Relaxed structures from a DFT study of La on As's site in As2Se3 (P21/c)

They can include metastable forms and reference structures, such as a clean host or a free molecule. Learned potentials proposed many of the starting structures, and made any amorphous part.

A periodic cell (As23LaSe36, charge +2), relaxed in r2SCAN+rVV10:
60
Lattice="0 9.9959 0 0.1042 0 12.0943 12.9675 0 0.0064" pbc="T T T"
As 8.038 6.81 0.133
As 3.709 6.869 0.082
As 12.411 6.893 0.141
Se 8.716 8.825 1.216
Se 4.367 8.892 1.175
Se 12.934 8.907 1.259
Se 6.319 2.153 1.482
Se 2.11 1.778 1.618
Se 10.61 1.993 1.576
Se 10.914 5.911 1.79
Se 2.134 6.015 1.752
Se 6.494 5.955 1.82
As 10.286 7.994 2.849
As 1.62 8.107 2.833
As 5.912 8.065 2.838
As 0.543 2.923 3.139
As 9.162 3.012 3.271
As 4.994 3.161 3.283
Se 12.939 0.826 4.201
Se 8.581 0.872 4.233
Se 4.363 1.039 4.245
Se 8.903 6.895 4.544
Se 0.256 7.023 4.548
Se 4.504 7.019 4.548
Se 2.105 3.836 4.738
Se 10.785 3.755 4.911
Se 6.596 3.859 4.961
As 11.476 1.705 5.911
As 2.738 1.844 5.911
As 7.132 1.742 5.958
As 10.353 8.072 6.093
As 1.664 8.262 6.096
As 5.9 8.264 6.13
Se 2.203 6.244 7.222
Se 10.975 6.1 7.287
Se 6.567 6.254 7.26
Se 12.843 2.731 7.546
Se 4.144 3.059 7.515
Se 8.632 2.93 7.625
Se 8.743 9.079 7.725
Se 4.395 9.162 7.83
Se 0.153 9.087 7.935
As 8.14 7.027 8.915
As 12.53 6.954 8.916
As 3.797 7.076 8.878
La 10.907 1.006 8.968
As 2.753 2.114 9.288
As 7.035 2.08 9.302
Se 2.134 4.344 10.055
Se 11.239 3.788 10.347
Se 6.599 4.229 10.276
Se 2.426 8.139 10.599
Se 6.771 8.08 10.619
Se 11.063 8.081 10.569
Se 4.403 1.383 10.916
Se 8.611 1.25 11.004
As 0.402 3.899 11.664
Se 0.756 1.552 11.863
As 5.04 3.417 11.999
As 9.5 3.29 12.052

A periodic cell (As23LaSe36, charge +1, atomic moments summing to 0.7 μB), relaxed in r2SCAN+rVV10:
60
Lattice="0 9.9959 0 0.1042 0 12.0943 12.9675 0 0.0064" pbc="T T T"
As 3.75 6.776 0.143
As 12.423 6.92 0.122
As 8.085 6.76 0.16
Se 4.416 8.823 1.191
Se 8.695 8.822 1.217
Se 12.951 8.99 1.217
Se 10.613 2.001 1.478
Se 2.028 2.082 1.524
Se 6.26 2.057 1.49
Se 2.109 6.009 1.788
Se 10.953 5.982 1.816
Se 6.553 5.912 1.858
As 1.64 8.139 2.818
As 5.96 8.023 2.87
As 10.296 8.06 2.856
As 9.178 2.969 3.209
As 0.608 3.089 3.189
As 4.868 3.046 3.254
Se 0.057 0.938 4.158
Se 8.581 0.851 4.212
Se 4.314 0.928 4.252
Se 0.262 7.058 4.536
Se 4.546 6.989 4.586
Se 8.937 6.956 4.567
Se 2.204 3.882 4.828
Se 6.514 3.797 4.891
Se 10.716 3.76 4.889
As 7.102 1.72 5.931
As 11.523 1.742 5.902
As 2.755 1.842 5.93
As 10.375 8.136 6.13
As 1.666 8.232 6.153
As 5.95 8.221 6.167
Se 6.696 6.199 7.237
Se 10.976 6.111 7.258
Se 2.203 6.189 7.264
Se 12.861 2.824 7.519
Se 4.193 3.053 7.508
Se 8.545 2.953 7.588
Se 8.781 9.081 7.788
Se 0.145 9.061 7.938
Se 4.451 9.075 7.881
As 12.497 6.933 8.933
As 3.849 6.96 8.884
As 8.229 6.983 8.931
La 10.888 1.172 9.101
As 2.796 2.037 9.257
As 6.969 2.045 9.257
Se 10.925 3.933 10.296
Se 2.134 4.107 10.28
Se 6.494 4.164 10.273
Se 2.515 8.02 10.614
Se 6.796 7.981 10.628
Se 11.023 8.049 10.575
Se 0.471 0.981 10.787
Se 4.38 1.243 10.919
Se 8.479 1.203 11.003
As 0.596 3.087 11.905
As 4.965 3.297 12.001
As 9.373 3.298 11.966

A periodic cell (As23LaSe36, charge +2), relaxed in HSE06:
60
Lattice="0 9.9959 0 0.1042 0 12.0943 12.9675 0 0.0064" pbc="T T T"
As 0.875 3.689 0.061
As 3.802 6.88 0.099
As 12.479 6.935 0.092
As 8.101 6.726 0.16
Se 0.031 8.999 1.124
Se 8.742 8.763 1.206
Se 4.49 8.883 1.183
Se 6.277 2.062 1.535
Se 2.077 2.177 1.477
Se 10.457 2.006 1.603
Se 6.541 5.915 1.826
Se 11.027 5.975 1.764
Se 2.225 6.108 1.778
As 10.344 8.011 2.824
As 1.632 8.224 2.76
As 5.987 8.014 2.851
As 0.63 3.106 3.217
As 9.027 3.008 3.293
As 4.902 3.083 3.285
Se 0.067 0.943 4.082
Se 8.488 0.866 4.218
Se 4.278 0.982 4.26
Se 9.005 6.87 4.503
Se 4.542 7.016 4.535
Se 0.325 7.121 4.495
Se 10.693 3.735 4.87
Se 2.181 3.874 4.868
Se 6.46 3.768 4.991
As 11.486 1.706 5.782
As 7.027 1.656 5.945
As 2.712 1.816 5.934
As 10.399 8.014 6.1
As 5.957 8.182 6.13
As 1.71 8.275 6.117
Se 11.066 6.04 7.24
Se 6.592 6.168 7.246
Se 2.259 6.255 7.226
Se 12.763 2.674 7.495
Se 8.534 2.787 7.594
Se 4.135 2.966 7.562
Se 8.752 8.924 7.706
Se 4.487 9.094 7.827
Se 0.185 9.037 7.925
La 10.831 0.944 8.82
As 8.176 6.887 8.9
As 12.584 6.912 8.885
As 3.865 7.032 8.869
As 6.981 1.93 9.283
As 2.792 2.054 9.342
Se 6.584 4.069 10.26
Se 2.364 4.224 10.28
Se 10.973 3.603 10.445
Se 11.1 7.992 10.513
Se 6.838 7.922 10.617
Se 2.532 8.09 10.59
Se 8.509 1.054 10.978
Se 4.385 1.275 10.972
Se 12.516 1.986 11.142
As 5.054 3.315 12.011
As 9.192 3.091 12.083

A periodic cell (As23LaSe36, charge +1, net moment 1 μB), relaxed in HSE06:
60
Lattice="0 9.9959 0 0.1042 0 12.0943 12.9675 0 0.0064" pbc="T T T"
As 3.746 6.837 0.116
As 8.088 6.777 0.144
As 12.459 6.929 0.108
Se 8.714 8.816 1.196
Se 4.419 8.854 1.185
Se 0.068 8.978 1.153
Se 6.255 2.1 1.496
Se 10.556 2.075 1.524
Se 2.068 2.162 1.493
Se 6.542 5.952 1.816
Se 10.977 6.018 1.781
Se 2.158 6.056 1.78
As 5.955 8.039 2.844
As 10.32 8.073 2.818
As 1.637 8.162 2.802
As 9.118 3.031 3.22
As 0.657 3.132 3.198
As 4.888 3.092 3.26
Se 0.063 0.984 4.085
Se 8.541 0.909 4.183
Se 4.308 0.984 4.245
Se 4.554 7.015 4.547
Se 8.978 6.957 4.511
Se 0.281 7.102 4.525
Se 6.475 3.812 4.932
Se 10.711 3.779 4.856
Se 2.215 3.892 4.856
As 11.508 1.757 5.796
As 7.067 1.72 5.897
As 2.738 1.838 5.916
As 10.374 8.101 6.11
As 5.946 8.203 6.147
As 1.665 8.269 6.137
Se 10.992 6.109 7.248
Se 2.226 6.246 7.241
Se 6.632 6.196 7.245
Se 12.804 2.757 7.473
Se 8.52 2.877 7.576
Se 4.129 2.983 7.561
Se 8.752 9.012 7.736
Se 4.461 9.082 7.845
Se 0.157 9.05 7.929
La 10.848 1.098 8.886
As 12.526 6.934 8.903
As 3.84 7.007 8.874
As 8.188 6.96 8.908
As 2.751 2.017 9.299
As 6.979 2.002 9.268
Se 10.988 3.735 10.312
Se 2.206 4.137 10.264
Se 6.515 4.122 10.254
Se 11.095 8.047 10.542
Se 6.811 7.971 10.612
Se 2.504 8.061 10.593
Se 4.354 1.275 10.945
Se 8.513 1.164 10.968
Se 12.796 1.452 11.078
As 9.348 3.226 11.953
As 4.99 3.32 11.988
As 0.744 3.4 12.043

A periodic cell (As23LaSe36), relaxed in HSE06:
60
Lattice="0 9.9959 0 0.1042 0 12.0943 12.9675 0 0.0064" pbc="T T T"
As 12.43 6.857 0.145
As 3.756 6.768 0.161
As 8.117 6.766 0.165
Se 4.41 8.808 1.197
Se 8.745 8.817 1.199
Se 0.099 8.891 1.197
Se 10.579 2.033 1.485
Se 2.002 2.126 1.492
Se 6.226 2.062 1.482
Se 2.165 5.977 1.814
Se 6.579 5.953 1.85
Se 10.937 5.991 1.836
As 10.335 8.079 2.844
As 5.978 8.047 2.854
As 1.633 8.075 2.854
As 9.159 2.992 3.19
As 0.643 3.114 3.188
As 4.87 3.059 3.246
Se 0.053 0.989 4.141
Se 8.562 0.9 4.21
Se 4.317 0.967 4.266
Se 0.265 7.041 4.579
Se 4.612 7.028 4.586
Se 8.972 7.024 4.56
Se 2.235 3.88 4.83
Se 6.486 3.817 4.885
Se 10.696 3.772 4.857
As 7.081 1.757 5.91
As 11.515 1.779 5.861
As 2.766 1.859 5.939
As 10.395 8.168 6.145
As 1.65 8.229 6.178
As 5.986 8.232 6.189
Se 6.732 6.227 7.247
Se 10.961 6.139 7.251
Se 2.243 6.203 7.265
Se 12.826 2.867 7.471
Se 8.504 2.938 7.581
Se 4.162 3.03 7.55
Se 8.836 9.087 7.818
Se 4.47 9.043 7.888
Se 0.149 9.021 7.951
As 3.861 6.948 8.893
As 12.496 6.908 8.932
As 8.268 6.999 8.932
La 10.954 1.268 9.083
As 2.733 2.002 9.254
As 6.973 2.037 9.265
Se 10.862 3.961 10.288
Se 2.151 4.083 10.263
Se 6.481 4.132 10.286
Se 2.525 7.982 10.623
Se 6.84 7.962 10.632
Se 11.097 8.017 10.592
Se 0.256 1.054 10.862
Se 4.338 1.239 10.908
Se 8.501 1.213 10.978
As 0.582 3.117 11.885
As 4.939 3.269 11.984
As 9.351 3.289 11.956

A periodic cell (As23LaSe36, charge -2), relaxed in HSE06:
60
Lattice="0 9.9959 0 0.1042 0 12.0943 12.9675 0 0.0064" pbc="T T T"
As 12.318 6.839 0.111
As 3.743 6.745 0.179
As 7.907 6.664 0.155
Se 8.577 8.735 1.162
Se 0.043 8.851 1.185
Se 4.338 8.773 1.264
Se 2.049 2.027 1.448
Se 10.639 2.03 1.444
Se 6.398 2.025 1.463
Se 2.119 5.921 1.802
Se 10.847 5.967 1.824
Se 6.422 5.842 1.965
As 1.575 8.013 2.839
As 10.182 8.057 2.809
As 5.883 7.966 2.934
As 9.216 3.045 3.13
As 5.072 3.022 3.238
As 0.758 3.069 3.16
Se 0.075 0.977 4.115
Se 8.731 0.95 4.226
Se 4.595 0.915 4.381
Se 0.227 7.002 4.587
Se 8.85 7.107 4.58
Se 4.514 7.047 4.7
Se 2.384 3.802 4.777
Se 6.659 3.851 4.826
Se 10.784 3.861 4.763
As 11.556 1.866 5.8
As 2.922 1.79 5.918
As 7.281 1.774 5.957
As 10.293 8.376 6.103
As 1.616 8.199 6.179
As 5.942 8.32 6.225
Se 10.775 6.274 7.217
Se 2.228 6.191 7.284
Se 6.597 6.233 7.336
Se 12.903 2.921 7.405
Se 4.228 3.032 7.55
Se 8.629 3.146 7.549
Se 8.818 9.456 7.583
Se 0.105 9.005 7.95
Se 4.398 9.061 7.925
La 10.942 1.333 8.913
As 3.854 6.932 8.919
As 12.331 6.898 8.898
As 8.117 6.768 9.019
As 7.1 2.236 9.229
As 2.827 1.979 9.26
Se 2.192 4.041 10.278
Se 10.991 3.996 10.279
Se 6.586 4.293 10.339
Se 10.955 7.974 10.595
Se 2.487 7.944 10.654
Se 6.691 7.858 10.656
Se 0.233 1.014 10.783
Se 4.45 1.216 10.88
Se 8.588 1.283 10.906
As 0.608 3.035 11.87
As 9.454 3.332 11.924
As 5.071 3.226 12.015

A periodic cell (As23LaSe36, charge +2), relaxed in DD-RSH-CAM:
60
Lattice="0 9.9959 0 0.1042 0 12.0943 12.9675 0 0.0064" pbc="T T T"
As 0.877 3.69 0.06
As 3.802 6.883 0.099
As 12.479 6.936 0.092
As 8.102 6.728 0.161
Se 0.03 9 1.126
Se 8.741 8.763 1.208
Se 4.49 8.885 1.184
Se 6.276 2.062 1.535
Se 2.077 2.176 1.475
Se 10.456 2.006 1.603
Se 6.541 5.917 1.825
Se 11.028 5.977 1.764
Se 2.225 6.111 1.777
As 10.343 8.01 2.824
As 1.631 8.225 2.761
As 5.986 8.014 2.852
As 0.632 3.106 3.215
As 9.028 3.008 3.293
As 4.903 3.084 3.285
Se 0.065 0.945 4.08
Se 8.489 0.867 4.219
Se 4.277 0.984 4.259
Se 9.006 6.865 4.502
Se 4.544 7.013 4.535
Se 0.327 7.12 4.495
Se 10.693 3.737 4.868
Se 2.18 3.874 4.867
Se 6.461 3.768 4.99
As 11.491 1.714 5.784
As 7.026 1.657 5.944
As 2.711 1.817 5.933
As 10.398 8.008 6.098
As 5.958 8.179 6.131
As 1.71 8.273 6.118
Se 11.066 6.036 7.24
Se 6.59 6.165 7.248
Se 2.258 6.254 7.227
Se 12.768 2.682 7.493
Se 8.533 2.786 7.596
Se 4.133 2.967 7.561
Se 8.751 8.919 7.702
Se 4.488 9.093 7.826
Se 0.188 9.033 7.927
La 10.829 0.939 8.819
As 8.173 6.886 8.901
As 12.584 6.908 8.885
As 3.865 7.033 8.869
As 6.979 1.931 9.284
As 2.794 2.054 9.342
Se 6.582 4.069 10.26
Se 2.367 4.223 10.281
Se 10.973 3.599 10.447
Se 11.102 7.991 10.511
Se 6.84 7.924 10.617
Se 2.533 8.092 10.589
Se 8.507 1.055 10.979
Se 4.385 1.275 10.971
Se 12.514 1.989 11.147
As 5.054 3.314 12.011
As 9.189 3.091 12.084

A periodic cell (As23LaSe36, charge +1, net moment 1 μB), relaxed in DD-RSH-CAM:
60
Lattice="0 9.9959 0 0.1042 0 12.0943 12.9675 0 0.0064" pbc="T T T"
As 3.747 6.84 0.117
As 8.088 6.78 0.145
As 12.46 6.93 0.109
Se 8.714 8.817 1.197
Se 4.418 8.855 1.186
Se 0.067 8.979 1.155
Se 6.254 2.099 1.495
Se 10.555 2.075 1.523
Se 2.067 2.161 1.492
Se 6.542 5.954 1.816
Se 10.977 6.019 1.781
Se 2.158 6.058 1.779
As 5.954 8.039 2.844
As 10.319 8.073 2.818
As 1.636 8.162 2.803
As 9.119 3.031 3.22
As 0.659 3.132 3.196
As 4.889 3.093 3.259
Se 0.062 0.986 4.083
Se 8.543 0.911 4.184
Se 4.307 0.987 4.245
Se 4.555 7.013 4.547
Se 8.979 6.953 4.51
Se 0.282 7.1 4.525
Se 6.475 3.813 4.931
Se 10.711 3.781 4.854
Se 2.216 3.892 4.855
As 11.514 1.764 5.796
As 7.066 1.721 5.897
As 2.738 1.839 5.915
As 10.373 8.097 6.109
As 5.947 8.2 6.148
As 1.665 8.267 6.138
Se 10.991 6.106 7.249
Se 2.226 6.245 7.243
Se 6.631 6.195 7.246
Se 12.808 2.766 7.471
Se 8.519 2.876 7.578
Se 4.128 2.983 7.561
Se 8.752 9.009 7.734
Se 4.462 9.08 7.844
Se 0.159 9.046 7.931
La 10.848 1.093 8.881
As 12.525 6.93 8.903
As 3.84 7.007 8.875
As 8.187 6.96 8.908
As 2.752 2.016 9.299
As 6.979 2.003 9.27
Se 10.984 3.736 10.312
Se 2.206 4.136 10.264
Se 6.512 4.123 10.254
Se 11.097 8.048 10.541
Se 6.812 7.974 10.613
Se 2.506 8.063 10.594
Se 4.355 1.275 10.945
Se 8.512 1.167 10.969
Se 12.8 1.446 11.083
As 9.346 3.228 11.955
As 4.989 3.319 11.987
As 0.742 3.397 12.04

A periodic cell (As23LaSe36), relaxed in DD-RSH-CAM:
60
Lattice="0 9.9959 0 0.1042 0 12.0943 12.9675 0 0.0064" pbc="T T T"
As 12.431 6.859 0.147
As 3.757 6.77 0.162
As 8.117 6.768 0.166
Se 4.409 8.809 1.199
Se 8.745 8.818 1.2
Se 0.098 8.893 1.198
Se 10.576 2.032 1.485
Se 2.001 2.124 1.491
Se 6.224 2.06 1.482
Se 2.165 5.979 1.814
Se 6.579 5.955 1.85
Se 10.937 5.992 1.837
As 10.334 8.079 2.844
As 5.976 8.048 2.854
As 1.631 8.076 2.854
As 9.159 2.992 3.19
As 0.645 3.114 3.187
As 4.871 3.06 3.245
Se 0.053 0.991 4.139
Se 8.562 0.902 4.211
Se 4.317 0.97 4.266
Se 0.267 7.039 4.579
Se 4.613 7.027 4.586
Se 8.973 7.021 4.559
Se 2.235 3.881 4.828
Se 6.487 3.818 4.884
Se 10.695 3.774 4.856
As 7.081 1.759 5.91
As 11.519 1.785 5.861
As 2.766 1.86 5.939
As 10.395 8.164 6.145
As 1.651 8.227 6.178
As 5.986 8.23 6.19
Se 6.732 6.225 7.248
Se 10.961 6.137 7.252
Se 2.243 6.202 7.267
Se 12.827 2.875 7.47
Se 8.504 2.939 7.582
Se 4.16 3.031 7.55
Se 8.835 9.084 7.816
Se 4.47 9.04 7.888
Se 0.15 9.017 7.951
As 3.86 6.947 8.895
As 12.495 6.905 8.933
As 8.266 6.998 8.932
La 10.955 1.257 9.076
As 2.732 2.001 9.254
As 6.973 2.039 9.266
Se 10.863 3.957 10.29
Se 2.15 4.082 10.261
Se 6.479 4.133 10.286
Se 2.527 7.983 10.624
Se 6.842 7.964 10.632
Se 11.099 8.018 10.592
Se 0.259 1.052 10.864
Se 4.338 1.239 10.907
Se 8.502 1.217 10.978
As 0.581 3.115 11.884
As 4.938 3.268 11.983
As 9.35 3.29 11.957

A periodic cell (As23LaSe36, charge -2), relaxed in DD-RSH-CAM:
60
Lattice="0 9.9959 0 0.1042 0 12.0943 12.9675 0 0.0064" pbc="T T T"
As 12.318 6.843 0.112
As 3.741 6.747 0.18
As 7.908 6.671 0.155
Se 8.578 8.74 1.163
Se 0.042 8.854 1.187
Se 4.337 8.775 1.265
Se 2.05 2.024 1.447
Se 10.636 2.029 1.446
Se 6.397 2.026 1.462
Se 2.117 5.925 1.801
Se 10.847 5.97 1.823
Se 6.423 5.846 1.962
As 1.573 8.015 2.84
As 10.18 8.057 2.809
As 5.88 7.966 2.934
As 9.216 3.043 3.133
As 5.075 3.026 3.239
As 0.764 3.07 3.157
Se 0.074 0.982 4.115
Se 8.734 0.949 4.235
Se 4.6 0.916 4.385
Se 0.229 6.999 4.587
Se 8.85 7.101 4.577
Se 4.513 7.043 4.699
Se 2.388 3.8 4.775
Se 6.663 3.854 4.823
Se 10.783 3.865 4.762
As 11.561 1.874 5.801
As 2.925 1.789 5.919
As 7.278 1.775 5.957
As 10.29 8.367 6.103
As 1.617 8.195 6.179
As 5.936 8.32 6.224
Se 10.774 6.266 7.219
Se 2.228 6.188 7.285
Se 6.596 6.234 7.334
Se 12.903 2.928 7.406
Se 4.226 3.033 7.551
Se 8.629 3.144 7.551
Se 8.81 9.441 7.585
Se 4.395 9.058 7.925
Se 0.106 9.001 7.951
La 10.944 1.326 8.907
As 3.851 6.93 8.92
As 12.329 6.893 8.898
As 8.116 6.777 9.014
As 7.1 2.236 9.23
As 2.826 1.979 9.26
Se 2.189 4.041 10.276
Se 10.997 3.992 10.282
Se 6.583 4.292 10.338
Se 10.956 7.975 10.592
Se 2.487 7.945 10.654
Se 6.695 7.865 10.653
Se 0.237 1.012 10.782
Se 4.45 1.217 10.879
Se 8.592 1.287 10.905
As 0.606 3.032 11.868
As 9.458 3.333 11.925
As 5.069 3.226 12.015
